Relaxed structures: Cu2CdSnSe4

In Cu2CdSnSe4, every Se atom was replaced by S or Te. Each began in the structure of Cu2CdSnSe4, and the atoms and the lattice relaxed within its symmetry.

Cu2CdSnS4 (I-42m), held on the lattice of Cu2CdSnSe4, relaxed in PBEsol (VASP):
{"group": "I-42m", "cell": {"a": 5.813, "c": 11.409}, "sites": [["Cd", "2a", 0, 0, 0], ["Cu", "4d", 0, 0.5, 0.25], ["S", "8i", 0.241, 0.241, 0.361], ["Sn", "2b", 0, 0, 0.5]]}
